Crystal record: Mg2Gd2Al (Fdd2)

The starting structure is that of Sr2Pd2Al (Fdd2), with Sr replaced by Gd, and Pd replaced by Mg.

Method
VASP relaxed the atoms and the lattice in PBE+U, with PBE PAW potentials (Mg, Al, Gd), a 520 eV cutoff, Gaussian smearing of 0.1 eV, U = 6 eV on Gd f and 5×5×5 k-points along the computed cell's own vectors. The spins are collinear and spin–orbit coupling is left out, so no moment has an orbital part. An atom's moment is the part within a sphere round it, so the atoms' moments needn't add up to the cell's. In a test, a search of spin orders like the one below ended with antiparallel spins for three in four known antiferromagnets, and with parallel ones for seven in eight ferromagnets.

Computing times, on virtual CPUs of a shared Intel Xeon server
Method | k-points | Work | Runs | Total CPU time
PBE+U (VASP) | 5×5×5 | 1 cell of 10 atoms, relaxed | 7 | 12 h
A total includes any relaxation, mostly from another method's geometry, and further runs for band edges, spin states, other properties or references, whose cells and meshes can differ.

The PBE+U formation energy is against the pure elements, each relaxed by the same method, and has no fitted corrections. In a test on known compounds, such values lay typically 0.05 eV per atom from measured enthalpies, and over 0.18 in one case of ten. It doesn't show whether the crystal is stable against other compounds.

Results
Property | Method and value
Net spin moment of the 10-atom cell | PBE+U gives 32.41 μB
Formation energy | PBE+U gives −0.106 eV/atom
Volume | PBE+U gives 26.38 Å³ per atom

In PBE+U the state given has parallel spins, and no gap or one of under 0.1 eV. Its spins started with sizes of 7 μB on Gd. The crystal was first relaxed from a start with parallel spins, and two other patterns of signs were then tried at that geometry. The first state is the one given. The nearest other had antiparallel spins that cancel, and lay 26 meV per atom of Gd above it. An order that wasn't tried may lie lower. The relaxation kept the symmetry of the atoms and their starting spins. Any distortions of under 0.02 Å were then averaged out.

Structure
The crystal is orthorhombic (Fdd2). Its 10-atom cell in POSCAR format:
Mg2Gd2Al
1.0
0 7.7316 3.1775
5.3687 0 3.1775
5.3687 7.7316 0
Mg Al Gd
4 2 4
Direct
0.9613 0.0506 0.3077
0.0506 0.9613 0.6804
0.5696 0.9423 0.1994
0.9423 0.5696 0.2887
0.1053 0.1053 0.8947
0.3553 0.3553 0.1447
0.3743 0.6152 0.7372
0.6152 0.3743 0.2733
0.9767 0.5128 0.6348
0.5128 0.9767 0.8757

Spin moments in μB, in the same order of atoms:
PBE+U: 0.02 0.02 0.02 0.02 −0.02 −0.02 7.14 7.14 7.14 7.14